Relaxed structures from a DFT study of Se on O's site in ZrO2 (P42/nmc)

They can include metastable forms and reference structures, such as a clean host or a free molecule. Learned potentials proposed many of the starting structures, and made any amorphous part.

A periodic cell (O39SeZr20, charge -1, atomic moments summing to 0.7 μB), relaxed in r2SCAN:
60
Lattice="3.6008 7.2017 -5.2272 3.6008 7.2017 5.2272 7.2017 -3.6008 -5.2272" pbc="T T T"
O 9.97 2.521 -8.13
O 8.278 4.514 -7.692
Zr 6.49 4.508 -6.659
Zr 10.019 4.396 -6.529
O 9.923 2.591 -5.558
O 9.833 6.221 -5.638
O 6.27 2.755 -5.495
O 6.309 6.196 -5.416
O 8.174 4.428 -5.105
O 8.041 0.867 -5.001
O 8.081 8.015 -5.019
O 4.183 4.41 -4.897
O 11.5 8.031 -4.9
Zr 8.038 2.719 -3.972
Zr 8.057 6.201 -3.999
Zr 11.723 6.233 -3.954
Zr 8.225 9.783 -4.003
Zr 11.801 9.866 -3.991
Zr 4.543 2.676 -3.822
Zr 8.359 -0.671 -3.679
Zr 4.744 5.894 -3.716
O 9.858 6.089 -3.056
O 6.368 -0.664 -3.033
O 9.872 2.782 -3.02
O 6.335 2.438 -2.901
O 9.96 10.004 -2.881
O 2.672 2.677 -2.809
O 6.552 10.049 -2.761
O 6.404 6.379 -2.668
O 7.922 4.39 -2.485
O 4.477 0.917 -2.355
O 8.167 8.153 -2.437
O 8.199 0.891 -2.301
O 11.634 8.022 -2.346
O 4.542 4.351 -2.209
O 4.613 8.353 -2.205
O 8.182 11.982 -2.183
Zr 9.778 4.462 -1.592
Zr 6.333 0.842 -1.347
Zr 2.726 0.852 -1.33
Zr 2.615 4.423 -1.316
Zr 6.404 8.111 -1.257
Zr 9.864 8.149 -1.296
Zr 6.396 11.678 -1.245
Zr 6.32 4.535 -1.125
O 9.456 6.326 -0.57
O 9.435 2.655 -0.493
O 6.232 2.649 -0.289
O 2.764 2.689 -0.165
O 6.262 6.358 -0.16
O 6.127 9.868 -0.222
O 8.059 8.181 0.242
O 7.925 4.491 0.263
O 4.401 8.034 0.292
Se 0.544 0.848 0.36
O 4.602 4.477 0.388
Zr 8.208 6.31 1.237
Zr 4.576 6.278 1.377
O 6.428 6.297 2.401
O 4.543 8.035 2.819

A periodic cell (O95SeZr48, charge -1, atomic moments summing to 0.7 μB), relaxed in r2SCAN:
144
Lattice="0 -7.2017 10.4544 7.2017 -10.8025 0 7.2017 10.8025 0" pbc="T T T"
O 8.028 4.564 0.242
O 7.784 8.068 0.171
O 7.999 -6.326 0.31
O 4.37 -6.235 0.296
O 4.576 -2.71 0.287
O 8.031 -2.702 0.307
O 11.481 -2.723 0.316
O 4.503 0.875 0.26
O 8.046 0.942 0.283
O 11.423 0.912 0.32
O 4.421 4.481 0.294
Se 7.757 -9.966 0.36
Zr 4.553 -4.488 1.347
Zr 8.131 -4.471 1.31
Zr 11.744 -4.51 1.307
Zr 4.561 -0.916 1.311
Zr 8.153 -0.871 1.31
Zr 11.792 -0.896 1.27
Zr 4.578 2.672 1.272
Zr 11.758 2.717 1.265
Zr 8.159 2.763 1.29
Zr 8.22 6.335 1.344
Zr 1.15 -1.315 1.482
Zr 8.276 -7.857 1.589
O 6.335 -7.959 2.332
O 13.599 -1.012 2.332
O 6.328 -0.893 2.348
O 9.949 -0.88 2.339
O 6.351 2.739 2.313
O 9.939 2.703 2.338
O 6.355 6.373 2.287
O 2.78 -4.565 2.415
O 6.341 -4.512 2.373
O 9.912 -4.493 2.359
O 10.074 -7.962 2.468
O 2.834 -0.85 2.51
O 8.154 4.515 2.837
O 4.533 -6.297 2.917
O 4.554 -2.726 2.906
O 8.132 -2.675 2.881
O 11.721 -2.705 2.888
O 8.15 0.897 2.868
O 11.809 0.903 2.872
O 4.561 0.958 2.867
O 4.587 4.631 2.897
O 8.167 -6.247 2.988
O 0.98 -2.797 2.993
O 8.204 -9.678 3.077
Zr 6.384 -9.9 3.942
Zr 2.737 -6.301 3.915
Zr 6.357 -2.685 3.933
Zr 9.935 -2.668 3.892
Zr 13.496 -2.69 3.922
Zr 6.365 0.919 3.901
Zr 9.979 0.901 3.873
Zr 6.374 4.526 3.893
Zr 6.302 -6.297 3.959
Zr 10.037 -6.251 3.965
Zr 2.816 -2.712 4.018
Zr 2.81 0.909 3.986
O 13.546 -4.491 4.914
O 6.298 -0.884 4.941
O 9.909 -0.886 4.946
O 6.338 2.724 4.891
O 6.336 -11.691 4.964
O 6.311 -8.107 4.976
O 9.91 -8.064 5.026
O 2.747 -4.517 5.012
O 6.285 -4.476 4.978
O 9.921 -4.453 4.982
O 2.721 -0.885 5.035
O 9.921 2.689 4.951
O 8.134 4.512 5.429
O 4.505 -9.902 5.495
O 4.535 -6.311 5.514
O 8.078 -6.279 5.545
O 11.699 -6.279 5.474
O 0.938 -2.691 5.547
O 4.49 -2.692 5.523
O 8.085 -2.681 5.483
O 11.73 -2.672 5.474
O 4.507 0.919 5.486
O 8.093 0.907 5.467
O 8.102 -9.903 5.594
Zr 4.5 -8.114 6.536
Zr 11.587 -8.091 6.524
Zr 0.887 -4.505 6.516
Zr 8.057 -4.475 6.538
Zr 11.608 -4.461 6.518
Zr 8.069 -0.878 6.512
Zr 11.683 -0.89 6.538
Zr 8.094 2.715 6.478
Zr 8.079 -11.698 6.582
Zr 8.073 -8.083 6.56
Zr 4.493 -4.505 6.561
Zr 4.445 -0.878 6.565
O 6.246 2.758 7.442
O 13.445 -4.558 7.464
O 6.274 -0.855 7.535
O 9.865 -11.767 7.615
O 6.265 -11.719 7.586
O 2.696 -8.066 7.571
O 6.281 -8.11 7.595
O 9.842 -8.149 7.612
O 2.687 -4.533 7.608
O 6.29 -4.473 7.584
O 9.836 -4.4 7.57
O 9.873 -0.867 7.555
O 0.873 -6.307 7.997
O 11.509 -6.275 8.009
O 4.474 -9.898 8.114
O 4.504 -6.286 8.109
O 8.064 -6.285 8.118
O 4.468 -2.715 8.116
O 11.654 -2.671 8.081
O 8.049 -2.625 8.097
O 4.41 0.867 8.063
O 8.072 0.974 8.068
O 8.048 -13.586 8.153
O 8.062 -9.959 8.167
Zr 13.351 -6.303 8.88
Zr 6.239 -13.496 9.147
Zr 2.672 -9.889 9.116
Zr 2.679 -6.302 9.099
Zr 9.854 -2.659 9.137
Zr 6.236 0.888 9.085
Zr 6.276 -9.912 9.185
Zr 9.866 -9.919 9.188
Zr 6.287 -6.303 9.164
Zr 9.823 -6.294 9.217
Zr 2.678 -2.733 9.172
Zr 6.268 -2.681 9.151
O 12.965 -8.119 9.915
O 5.856 -15.29 9.974
O 6.04 -0.9 10.103
O 9.774 -11.751 10.193
O 6.272 -11.722 10.203
O 2.727 -8.162 10.226
O 6.3 -8.092 10.19
O 9.722 -8.108 10.174
O 2.71 -4.522 10.241
O 6.246 -4.486 10.174
O 9.779 -4.44 10.162
O 9.827 -0.837 10.184

A periodic cell (O95SeZr48, charge -1, atomic moments summing to 0.7 μB), relaxed in r2SCAN:
144
Lattice="0 -7.2017 10.4544 7.2017 -10.8025 0 7.2017 10.8025 0" pbc="T T T"
O 7.787 -6.266 0.201
O 4.272 -6.266 0.317
O 8.032 -2.757 0.288
O 11.57 -2.761 0.28
O 4.414 -2.682 0.313
O 4.505 0.919 0.268
O 8.039 0.861 0.296
O 11.434 0.894 0.307
O 4.579 4.513 0.261
O 8.025 4.504 0.265
O 8.007 8.134 0.283
Se 7.742 -9.827 0.359
Zr 4.543 -4.491 1.336
Zr 11.737 -4.513 1.319
Zr 8.15 -0.952 1.315
Zr 4.579 -0.865 1.288
Zr 11.757 -0.915 1.255
Zr 4.549 2.728 1.295
Zr 8.142 2.685 1.297
Zr 11.786 2.704 1.267
Zr 8.127 6.273 1.279
Zr 8.204 -4.531 1.359
Zr 8.348 -7.696 1.5
Zr 1.089 -1.136 1.567
O 6.382 -7.975 2.335
O 6.351 -4.559 2.334
O 2.699 -4.515 2.342
O 13.543 -1.031 2.299
O 9.936 -0.901 2.346
O 6.322 2.691 2.325
O 9.942 2.678 2.333
O 6.337 6.327 2.322
O 9.975 -4.427 2.415
O 6.34 -0.951 2.352
O 10.039 -8.16 2.517
O 2.869 -1.032 2.472
O 8.128 4.476 2.834
O 4.509 -6.29 2.908
O 4.572 -2.84 2.943
O 8.144 -2.71 2.884
O 11.734 -2.693 2.883
O 4.558 0.833 2.882
O 8.142 0.891 2.888
O 11.806 0.893 2.862
O 4.55 4.533 2.859
O 8.17 -6.205 3.003
O 0.97 -2.747 2.96
O 8.202 -10.113 3.062
Zr 6.38 -9.918 3.93
Zr 2.705 -6.332 3.885
Zr 6.284 -6.316 3.945
Zr 6.363 -2.724 3.925
Zr 9.955 -2.688 3.907
Zr 13.511 -2.705 3.919
Zr 6.354 0.875 3.913
Zr 9.981 0.896 3.873
Zr 6.351 4.486 3.901
Zr 10.024 -6.282 3.977
Zr 2.809 -2.745 3.998
Zr 2.798 0.886 3.997
O 6.33 -11.703 4.946
O 13.527 -4.512 4.904
O 9.926 -0.886 4.945
O 6.318 2.683 4.902
O 6.351 -8.129 4.959
O 9.908 -8.091 5.029
O 2.728 -4.563 4.987
O 6.308 -4.504 4.98
O 9.931 -4.486 4.992
O 2.729 -0.932 5.03
O 6.285 -0.926 4.959
O 9.903 2.683 4.954
O 8.092 4.483 5.423
O 4.507 -9.899 5.488
O 4.555 -6.337 5.507
O 11.71 -6.304 5.458
O 0.913 -2.717 5.518
O 4.478 -2.732 5.537
O 8.112 -2.7 5.491
O 11.717 -2.688 5.468
O 4.494 0.89 5.5
O 8.079 0.882 5.497
O 8.129 -9.909 5.583
O 8.104 -6.299 5.551
Zr 4.478 -8.13 6.548
Zr 11.588 -8.114 6.526
Zr 0.871 -4.528 6.495
Zr 8.057 -4.497 6.549
Zr 11.594 -4.479 6.511
Zr 8.057 -0.912 6.532
Zr 11.638 -0.899 6.532
Zr 8.069 2.696 6.493
Zr 8.067 -11.718 6.55
Zr 8.059 -8.099 6.564
Zr 4.485 -4.54 6.554
Zr 4.45 -0.915 6.559
O 13.435 -4.557 7.45
O 6.25 -11.734 7.547
O 6.231 2.758 7.454
O 9.856 -11.738 7.615
O 9.835 -8.205 7.616
O 2.678 -8.056 7.581
O 6.264 -8.124 7.585
O 2.676 -4.532 7.591
O 6.277 -4.492 7.59
O 9.836 -4.445 7.579
O 6.271 -0.889 7.566
O 9.847 -0.844 7.553
O 0.856 -6.305 7.995
O 11.492 -6.319 7.999
O 8.051 -13.572 8.105
O 4.446 -9.89 8.112
O 4.491 -6.291 8.113
O 8.056 -6.322 8.127
O 4.462 -2.7 8.12
O 8.055 -2.658 8.104
O 11.609 -2.668 8.054
O 4.44 0.854 8.086
O 8.045 0.991 8.117
O 8.033 -9.976 8.16
Zr 13.327 -6.297 8.878
Zr 6.221 -13.48 9.104
Zr 2.659 -6.291 9.09
Zr 2.663 -2.71 9.133
Zr 6.23 0.899 9.121
Zr 2.649 -9.866 9.161
Zr 6.242 -9.922 9.166
Zr 9.847 -9.944 9.165
Zr 6.275 -6.305 9.171
Zr 9.817 -6.323 9.221
Zr 6.274 -2.688 9.163
Zr 9.855 -2.693 9.156
O 5.756 -15.278 9.916
O 13.05 -8.113 9.96
O 6.059 -11.697 10.139
O 9.756 -0.855 10.147
O 9.829 -11.771 10.22
O 9.772 -8.157 10.19
O 2.693 -8.078 10.234
O 6.245 -8.12 10.193
O 6.295 -4.51 10.176
O 9.719 -4.494 10.154
O 2.727 -4.447 10.241
O 6.273 -0.872 10.169

A periodic cell (O95SeZr48, charge -1, atomic moments summing to 0.7 μB), relaxed in r2SCAN:
144
Lattice="0 -7.2017 10.4544 7.2017 -10.8025 0 7.2017 10.8025 0" pbc="T T T"
O 4.503 -6.3 0.248
O 8.092 -6.222 0.238
O 4.57 0.985 0.215
O 11.629 0.988 0.212
O 8.092 4.519 0.218
O 4.606 -2.734 0.324
O 8.098 -2.658 0.275
O 11.564 -2.733 0.332
Se 0.897 0.603 0.318
O 8.097 0.908 0.258
O 4.497 4.505 0.251
O 8.099 8.151 0.265
Zr 4.517 -0.837 1.185
Zr 11.679 -0.835 1.186
Zr 8.097 -7.869 1.336
Zr 4.522 -4.507 1.331
Zr 11.672 -4.505 1.333
Zr 8.099 -4.419 1.287
Zr 8.098 -0.869 1.319
Zr 4.459 2.731 1.294
Zr 8.099 2.739 1.273
Zr 11.742 2.731 1.299
Zr 8.1 6.297 1.264
Zr 0.899 -1.295 1.89
O 2.716 -4.757 2.259
O 6.344 -4.613 2.346
O 9.849 -4.613 2.348
O 6.272 -0.98 2.325
O 9.92 -0.978 2.326
O 6.276 2.614 2.286
O 9.922 2.605 2.285
O 6.281 6.078 2.271
O 6.345 -8.193 2.359
O 9.856 -8.183 2.358
O 2.848 -1.157 2.414
O 13.354 -1.18 2.4
O 4.462 0.843 2.84
O 11.74 0.833 2.836
O 8.099 4.34 2.844
O 4.541 -6.415 2.883
O 8.098 -6.382 2.915
O 8.094 -2.744 2.866
O 8.098 0.822 2.863
O 4.459 4.397 2.876
O 0.908 -3.152 2.961
O 4.51 -2.986 2.975
O 11.675 -2.985 2.98
O 8.098 -10.207 3.12
Zr 2.693 -6.293 3.865
Zr 6.293 -6.282 3.941
Zr 9.907 -6.287 3.938
Zr 6.288 -2.69 3.903
Zr 9.896 -2.695 3.905
Zr 6.28 0.901 3.875
Zr 9.922 0.899 3.869
Zr 6.306 4.503 3.859
Zr 6.276 -9.887 3.979
Zr 2.737 -2.679 4.038
Zr 13.456 -2.698 4.023
Zr 2.724 0.914 3.97
O 6.273 -0.898 4.932
O 9.922 -0.899 4.933
O 6.294 2.69 4.894
O 9.909 2.684 4.891
O 6.26 -11.684 5.03
O 6.303 -8.099 4.978
O 9.884 -8.103 4.976
O 2.704 -4.538 4.956
O 6.301 -4.489 4.97
O 9.892 -4.494 4.969
O 13.502 -4.547 4.962
O 2.729 -0.865 5.045
O 8.107 4.501 5.407
O 4.492 -9.884 5.472
O 4.525 -6.3 5.46
O 8.096 -6.287 5.509
O 11.667 -6.302 5.457
O 0.901 -2.679 5.524
O 4.475 -2.68 5.517
O 8.098 -2.682 5.47
O 11.721 -2.688 5.514
O 4.508 0.923 5.473
O 8.098 0.899 5.455
O 8.081 -9.882 5.598
Zr 8.103 2.716 6.446
Zr 4.526 -8.086 6.507
Zr 11.675 -8.086 6.51
Zr 0.896 -4.527 6.505
Zr 4.535 -4.501 6.507
Zr 8.098 -4.469 6.523
Zr 11.661 -4.504 6.508
Zr 8.103 -0.887 6.499
Zr 11.709 -0.876 6.543
Zr 8.099 -11.682 6.576
Zr 8.099 -8.082 6.57
Zr 4.494 -0.867 6.553
O 2.7 -8.011 7.475
O 2.739 -4.506 7.532
O 13.457 -4.506 7.534
O 6.324 -0.866 7.545
O 9.881 -0.873 7.542
O 6.301 2.787 7.477
O 6.296 -11.704 7.6
O 9.9 -11.703 7.605
O 6.301 -8.139 7.583
O 9.898 -8.142 7.581
O 6.321 -4.456 7.565
O 9.878 -4.458 7.563
O 4.59 -6.275 8.027
O 11.608 -6.277 8.023
O 0.895 -6.207 7.986
O 8.1 -13.54 8.107
O 4.495 -9.918 8.083
O 8.1 -6.301 8.097
O 4.514 -2.668 8.099
O 8.099 -2.66 8.079
O 11.685 -2.671 8.101
O 4.508 0.88 8.089
O 8.106 0.987 8.081
O 8.099 -9.928 8.172
Zr 2.769 -6.26 8.986
Zr 13.426 -6.262 8.989
Zr 6.285 -13.47 9.13
Zr 2.699 -9.876 9.124
Zr 2.712 -2.667 9.129
Zr 6.311 -2.658 9.134
Zr 9.889 -2.657 9.13
Zr 6.316 0.926 9.122
Zr 6.282 -9.888 9.161
Zr 9.922 -9.889 9.166
Zr 6.323 -6.256 9.157
Zr 9.873 -6.252 9.159
O 3.129 -8.112 9.971
O 13.061 -8.117 9.97
O 6.296 -15.264 10.147
O 2.702 -4.46 10.146
O 6.321 -11.694 10.187
O 9.866 -11.699 10.187
O 6.301 -8.066 10.178
O 9.893 -8.061 10.177
O 6.352 -4.456 10.153
O 9.841 -4.453 10.151
O 6.278 -0.852 10.161
O 9.912 -0.857 10.156

A periodic cell (O39SeZr20, charge +6), relaxed in HSE06:
60
Lattice="3.6008 7.2017 -5.2272 3.6008 7.2017 5.2272 7.2017 -3.6008 -5.2272" pbc="T T T"
O 9.924 2.507 -7.889
O 8.143 4.561 -7.802
Zr 6.299 4.601 -6.5
Zr 9.874 4.378 -6.355
O 9.974 6.286 -5.617
O 6.306 2.761 -5.362
O 13.53 9.979 -5.4
O 7.579 -2.107 -5.282
O 9.807 2.617 -5.341
O 6.15 6.467 -5.295
O 7.98 0.835 -5.092
O 8.084 4.561 -5.101
O 4.489 4.456 -5.013
O 11.749 8.048 -5.006
O 8.294 8.168 -5.006
Se 6.317 -2.506 -4.177
Zr 7.98 2.696 -3.957
Zr 11.74 6.186 -3.979
Zr 4.499 2.65 -3.906
Zr 8.097 6.375 -3.926
Zr 8.163 9.912 -3.861
Zr 8.433 -0.684 -3.787
Zr 4.573 6.063 -3.747
Zr 11.709 9.626 -3.729
O 6.309 -0.908 -3.466
O 9.873 6.178 -2.86
O 9.875 2.618 -2.843
O 6.25 2.581 -2.727
O 2.722 2.702 -2.747
O 6.32 6.275 -2.705
O 9.925 9.871 -2.677
O 4.488 8.167 -2.599
O 6.466 9.92 -2.647
O 8.001 4.38 -2.533
O 4.494 0.804 -2.392
O 8.128 0.83 -2.387
O 4.552 4.448 -2.421
O 8.112 8.049 -2.424
O 11.64 8.022 -2.426
O 8.138 11.716 -2.392
Zr 9.894 4.335 -1.768
Zr 2.731 0.933 -1.354
Zr 2.662 4.432 -1.275
Zr 6.278 4.49 -1.341
Zr 6.299 8.085 -1.323
Zr 9.859 8.283 -1.325
Zr 6.388 1.038 -1.162
Zr 6.363 11.679 -1.218
O 2.701 2.609 -0.058
O 6.593 2.856 -0.067
O 8.651 5.101 -0.066
O 6.3 6.23 -0.084
O 6.291 9.821 -0.126
O 4.456 7.989 0.105
O 8.181 8.072 0.149
O 4.463 4.421 0.165
Zr 4.465 6.18 1.273
Zr 7.789 6.489 1.408
O 6.196 6.297 2.564
O 4.564 8.076 2.682

A periodic cell (O39SeZr20, charge +5, net moment 1 μB), relaxed in HSE06:
60
Lattice="3.6008 7.2017 -5.2272 3.6008 7.2017 5.2272 7.2017 -3.6008 -5.2272" pbc="T T T"
Se 9.962 4.329 -9.562
O 9.928 2.411 -8.002
O 8.022 4.439 -7.707
Zr 9.88 4.497 -6.457
Zr 6.285 4.623 -6.484
O 9.974 6.342 -5.63
O 13.597 10.061 -5.58
O 9.737 2.663 -5.483
O 7.452 -1.984 -5.397
O 6.307 2.79 -5.385
O 6.134 6.506 -5.303
O 8.081 4.633 -5.117
O 7.903 0.828 -5
O 4.459 4.451 -4.953
O 11.802 8.085 -4.963
O 8.287 8.215 -4.986
Zr 8.019 2.746 -4.038
Zr 11.783 6.216 -3.984
Zr 8.1 6.412 -3.96
Zr 4.552 2.65 -3.876
Zr 8.305 -0.727 -3.769
Zr 8.084 9.94 -3.841
Zr 4.634 6.066 -3.694
Zr 11.617 9.656 -3.638
O 6.303 -1.223 -3.252
O 9.871 2.671 -2.953
O 9.884 6.232 -2.93
O 2.763 2.713 -2.759
O 6.292 2.579 -2.739
O 6.393 6.254 -2.7
O 9.827 9.821 -2.67
O 6.41 9.944 -2.665
O 7.998 4.384 -2.625
O 4.59 8.076 -2.456
O 4.543 0.774 -2.352
O 8.074 8.044 -2.373
O 8.12 0.79 -2.33
O 4.609 4.456 -2.327
O 11.632 8.024 -2.343
O 8.113 11.744 -2.348
Zr 9.876 4.424 -1.864
Zr 2.748 0.955 -1.374
Zr 2.708 4.451 -1.268
Zr 6.4 4.528 -1.312
Zr 6.283 8.045 -1.301
Zr 9.834 8.256 -1.288
Zr 6.4 1.09 -1.157
Zr 6.352 11.626 -1.221
O 8.557 5.125 -0.22
O 2.645 2.6 -0.06
O 6.613 2.888 -0.057
O 6.284 6.263 -0.072
O 6.321 9.792 -0.132
O 4.403 8.027 0.148
O 4.414 4.447 0.231
O 8.289 8.037 0.244
Zr 4.503 6.231 1.287
Zr 7.908 6.401 1.422
O 6.24 6.296 2.534
O 4.604 8.095 2.669

A periodic cell (O39SeZr20, charge +4), relaxed in HSE06:
60
Lattice="3.6008 7.2017 -5.2272 3.6008 7.2017 5.2272 7.2017 -3.6008 -5.2272" pbc="T T T"
O 9.509 2.655 -7.781
O 8.005 4.646 -7.698
Zr 6.278 4.329 -6.584
Zr 9.863 4.52 -6.471
O 6.538 6.332 -5.794
O 6.149 2.602 -5.577
O 9.874 6.347 -5.394
O 6.48 -0.98 -5.313
O 9.951 2.729 -5.314
O 8.176 8.183 -5.19
O 13.467 9.992 -5.207
O 8.073 4.46 -5.07
O 4.506 4.535 -4.992
O 11.703 8.182 -4.991
O 8.056 1.036 -4.926
Se 5.42 7.351 -4.899
Zr 4.561 2.598 -4.126
Zr 11.702 6.42 -4.013
Zr 8.051 9.842 -3.983
Zr 11.562 10.065 -4
Zr 8.197 6.268 -3.948
Zr 8.123 -0.642 -3.797
Zr 8.186 2.828 -3.822
Zr 4.03 5.933 -3.491
O 6.18 6.293 -3.254
O 2.686 2.488 -3.056
O 6.323 2.879 -2.97
O 6.313 9.792 -2.89
O 9.854 9.876 -2.876
O 9.985 6.06 -2.82
O 6.389 -0.895 -2.71
O 9.959 2.891 -2.713
O 4.807 0.988 -2.623
O 4.363 7.91 -2.453
O 8.118 7.924 -2.507
O 8.212 0.949 -2.38
O 8.015 4.622 -2.444
O 8.134 11.818 -2.391
O 4.289 4.357 -2.287
O 11.642 7.849 -2.308
Zr 3.067 1.13 -1.64
Zr 6.209 4.436 -1.388
Zr 9.86 7.973 -1.35
Zr 6.264 8.115 -1.373
Zr 6.41 0.895 -1.267
Zr 9.714 4.522 -1.286
Zr 6.426 11.843 -1.232
Zr 2.491 4.55 -1.098
O 5.97 6.277 -0.564
O 6.329 9.956 -0.363
O 2.593 2.73 -0.254
O 6.373 2.734 -0.291
O 8.023 4.623 0.128
O 8.023 7.969 0.06
O 4.481 4.42 0.266
O 4.458 8.175 0.283
Zr 4.558 6.247 1.17
Zr 8.229 6.335 1.36
O 6.334 6.716 2.083
O 4.625 7.877 3.922

A periodic cell (O39SeZr20, charge +3, net moment 1 μB), relaxed in HSE06:
60
Lattice="3.6008 7.2017 -5.2272 3.6008 7.2017 5.2272 7.2017 -3.6008 -5.2272" pbc="T T T"
O 9.651 2.553 -7.896
O 8.091 4.543 -7.717
Zr 6.33 4.448 -6.58
Zr 9.891 4.496 -6.485
O 6.696 6.249 -5.745
O 6.094 2.654 -5.633
O 10.01 2.687 -5.394
O 9.931 6.317 -5.448
O 13.528 9.995 -5.3
O 8.156 4.417 -5.074
O 8.191 8.168 -5.114
O 8.088 1.123 -4.992
O 4.504 4.517 -5.042
O 11.74 8.152 -4.958
Zr 4.528 2.601 -4.059
Zr 8.016 6.274 -4.028
Zr 11.627 10.025 -4.006
Zr 11.69 6.384 -3.946
Zr 8.021 9.867 -3.917
Zr 8.041 -0.428 -3.79
Zr 8.228 2.852 -3.816
Zr 4.231 5.921 -3.608
O 6.197 6.01 -3.07
O 2.666 2.35 -2.99
O 6.316 2.853 -3.021
O 9.89 6.114 -2.87
O 9.877 9.8 -2.941
O 6.395 -0.927 -2.762
O 10.037 2.929 -2.766
O 6.246 9.948 -2.848
O 4.805 0.928 -2.567
O 8.03 4.524 -2.45
O 7.98 7.977 -2.498
O 4.29 4.297 -2.361
O 8.151 11.757 -2.439
O 8.188 1.085 -2.329
O 4.449 7.828 -2.324
O 11.636 7.828 -2.296
Zr 3.106 0.872 -1.523
Zr 6.197 4.459 -1.436
Zr 9.783 8.07 -1.414
Zr 9.66 4.588 -1.323
Zr 6.227 8.123 -1.272
Zr 6.447 11.795 -1.255
Zr 6.412 0.907 -1.207
Zr 2.528 4.523 -1.201
O 6.083 6.25 -0.436
O 6.424 2.731 -0.324
O 6.31 9.961 -0.31
O 2.639 2.649 -0.234
O 9.955 6.372 -0.165
O 8.074 4.598 0.131
O 7.989 8.01 0.116
O 4.469 4.378 0.199
Se 1.224 0.881 0.413
O 4.506 8.131 0.356
Zr 4.558 6.194 1.151
Zr 8.222 6.315 1.31
O 6.336 6.553 2.182
O 4.576 8.074 3.883

A periodic cell (O39SeZr20, charge +2), relaxed in HSE06:
60
Lattice="3.6008 7.2017 -5.2272 3.6008 7.2017 5.2272 7.2017 -3.6008 -5.2272" pbc="T T T"
O 9.937 2.619 -8.062
O 8.231 4.652 -7.683
Zr 6.426 4.544 -6.619
Zr 9.961 4.488 -6.466
O 6.52 2.761 -5.63
O 10.026 6.336 -5.624
O 9.878 2.662 -5.51
O 13.412 9.83 -5.491
O 6.226 6.226 -5.359
O 8.183 4.594 -5.059
O 8.094 0.907 -5.03
O 4.505 4.276 -4.957
O 8.079 8.019 -5.014
O 11.581 8.18 -4.983
Zr 8.065 2.813 -4.015
Zr 11.601 6.397 -4.027
Zr 8.192 9.824 -3.996
Zr 7.995 6.286 -3.868
Zr 11.788 9.908 -3.925
Zr 4.348 2.563 -3.76
Zr 4.556 5.858 -3.8
Zr 8.413 -0.486 -3.624
O 6.413 -0.552 -3.062
O 6.275 2.524 -3.028
O 9.935 3.051 -2.96
O 9.856 6.039 -2.993
O 9.937 10.02 -2.94
O 2.531 2.489 -2.744
O 6.199 6.333 -2.731
O 6.551 10.022 -2.67
O 7.806 4.461 -2.498
O 4.532 0.896 -2.378
O 8.117 8.07 -2.44
O 11.636 8.053 -2.411
O 8.306 1.112 -2.324
O 4.425 4.335 -2.309
O 4.526 8.389 -2.259
O 8.167 11.947 -2.273
Zr 6.402 0.937 -1.419
Zr 9.514 4.48 -1.409
Zr 2.558 4.46 -1.265
Zr 9.863 8.161 -1.316
Zr 2.894 0.857 -1.229
Zr 6.188 4.548 -1.169
Zr 6.319 8.136 -1.242
Zr 6.467 11.677 -1.183
O 9.46 6.368 -0.493
O 6.135 2.69 -0.347
O 6.296 6.341 -0.183
O 2.762 2.725 -0.102
O 6.159 9.926 -0.14
O 7.983 4.448 0.178
O 8.044 8.221 0.2
O 4.521 4.518 0.313
O 4.467 8.084 0.402
Se 0.558 0.987 0.52
Zr 8.191 6.357 1.246
Zr 4.524 6.25 1.34
O 6.299 6.499 2.412
O 4.402 8.13 3.932

A periodic cell (O39SeZr20, charge +1, net moment 1 μB), relaxed in HSE06:
60
Lattice="3.6008 7.2017 -5.2272 3.6008 7.2017 5.2272 7.2017 -3.6008 -5.2272" pbc="T T T"
O 9.81 2.575 -7.974
O 8.175 4.535 -7.672
Zr 6.405 4.493 -6.593
Zr 9.939 4.479 -6.485
O 6.537 6.26 -5.632
O 9.944 6.315 -5.561
O 6.298 2.712 -5.504
O 9.94 2.666 -5.451
O 13.539 9.978 -5.403
O 8.15 8.119 -5.057
O 8.167 4.48 -5.031
O 8.088 0.939 -4.908
O 4.485 4.458 -4.892
O 11.726 8.143 -4.891
Zr 8.021 6.323 -4.02
Zr 8.128 9.84 -3.956
Zr 11.699 9.954 -3.957
Zr 4.516 2.619 -3.909
Zr 8.077 2.783 -3.925
Zr 11.729 6.293 -3.931
Zr 8.244 -0.574 -3.613
Zr 4.406 5.984 -3.62
O 9.845 6.19 -3.019
O 6.357 -0.8 -2.94
O 6.299 2.685 -2.879
O 9.869 2.767 -2.871
O 6.264 6.239 -2.902
O 9.908 9.914 -2.876
O 2.733 2.652 -2.838
O 6.429 10.032 -2.724
O 7.991 4.482 -2.459
O 4.589 0.907 -2.449
O 8.058 8.075 -2.449
O 11.638 7.924 -2.263
O 4.513 8.12 -2.254
O 8.169 0.983 -2.233
O 4.455 4.427 -2.228
O 8.168 11.903 -2.247
Zr 2.792 0.807 -1.55
Zr 9.807 4.584 -1.594
Zr 6.305 0.911 -1.284
Zr 6.304 4.489 -1.257
Zr 6.287 8.117 -1.259
Zr 9.817 8.129 -1.347
Zr 2.591 4.438 -1.205
Zr 6.419 11.76 -1.192
O 9.597 6.34 -0.461
O 6.244 6.293 -0.306
O 6.296 2.693 -0.244
O 6.258 9.928 -0.206
O 2.635 2.628 -0.147
Se 0.855 0.912 0.241
O 8.023 4.479 0.185
O 4.494 8.101 0.248
O 8.032 8.133 0.206
O 4.476 4.452 0.344
Zr 8.193 6.282 1.209
Zr 4.492 6.306 1.302
O 6.37 6.382 2.246
O 4.513 8.097 2.737
